Relaxed structures: MoAs

Shear strain was applied to MoAs between [001] and [010]. The strain is the decrease of the right angle between them, in hundredths of a radian. Only the atoms relaxed in the strained cells.

MoAs (Pnma), relaxed in r2SCAN:
{"group": "Pnma", "cell": {"a": 6.038, "b": 3.38, "c": 6.373}, "sites": [["As", "4c", 0.1891, 0.25, 0.4301], ["Mo", "4c", 0.0141, 0.25, 0.8175]]}

MoAs (Pnma), relaxed in HSE06:
{"group": "Pnma", "cell": {"a": 6.0, "b": 3.337, "c": 6.345}, "sites": [["As", "4c", 0.1863, 0.25, 0.4315], ["Mo", "4c", 0.0141, 0.25, 0.818]]}

MoAs (Pnma), +2.25% shear strain between [001] and [010], relaxed in r2SCAN:
{"group": "P2_1/c", "cell": {"a": 3.38, "b": 6.038, "c": 7.148, "beta": 116.93}, "sites": [["As", "4e", 0.3263, 0.6893, 0.0699], ["Mo", "4e", 0.0655, 0.0141, 0.8174]]}

MoAs (Pnma), +2.25% shear strain between [001] and [010], relaxed in PBEsol:
{"group": "P2_1/c", "cell": {"a": 3.329, "b": 5.97, "c": 7.132, "beta": 116.53}, "sites": [["As", "4e", 0.3237, 0.6869, 0.0672], ["Mo", "4e", 0.0641, 0.0133, 0.8158]]}

MoAs (Pnma), +2.25% shear strain between [001] and [010], relaxed in HSE06:
{"group": "P2_1/c", "cell": {"a": 3.336, "b": 6.001, "c": 7.103, "beta": 116.72}, "sites": [["As", "4e", 0.325, 0.6865, 0.0685], ["Mo", "4e", 0.066, 0.0141, 0.8179]]}

MoAs (Pnma), +4.5% shear strain between [001] and [010], relaxed in r2SCAN:
{"group": "P2_1/c", "cell": {"a": 3.381, "b": 6.038, "c": 7.081, "beta": 115.91}, "sites": [["As", "4e", 0.3327, 0.69, 0.0698], ["Mo", "4e", 0.0635, 0.0142, 0.8172]]}

MoAs (Pnma), +4.5% shear strain between [001] and [010], relaxed in PBEsol:
{"group": "P2_1/c", "cell": {"a": 3.33, "b": 5.97, "c": 7.066, "beta": 115.51}, "sites": [["As", "4e", 0.3303, 0.6876, 0.0672], ["Mo", "4e", 0.0619, 0.0134, 0.8155]]}

MoAs (Pnma), +4.5% shear strain between [001] and [010], relaxed in HSE06:
{"group": "P2_1/c", "cell": {"a": 3.337, "b": 6.001, "c": 7.037, "beta": 115.7}, "sites": [["As", "4e", 0.3317, 0.6873, 0.0685], ["Mo", "4e", 0.0637, 0.0142, 0.8178]]}

MoAs (Pnma), +6.75% shear strain between [001] and [010], relaxed in r2SCAN:
{"group": "P2_1/c", "cell": {"a": 3.382, "b": 6.038, "c": 7.014, "beta": 114.89}, "sites": [["As", "4e", 0.3389, 0.6908, 0.0696], ["Mo", "4e", 0.0614, 0.0143, 0.8169]]}

MoAs (Pnma), +6.75% shear strain between [001] and [010], relaxed in PBEsol:
{"group": "P2_1/c", "cell": {"a": 3.331, "b": 5.97, "c": 7.001, "beta": 114.48}, "sites": [["As", "4e", 0.3367, 0.6885, 0.0669], ["Mo", "4e", 0.0598, 0.0135, 0.8151]]}

MoAs (Pnma), +6.75% shear strain between [001] and [010], relaxed in HSE06:
{"group": "P2_1/c", "cell": {"a": 3.338, "b": 6.001, "c": 6.971, "beta": 114.67}, "sites": [["As", "4e", 0.3383, 0.6884, 0.0683], ["Mo", "4e", 0.0612, 0.0144, 0.8175]]}
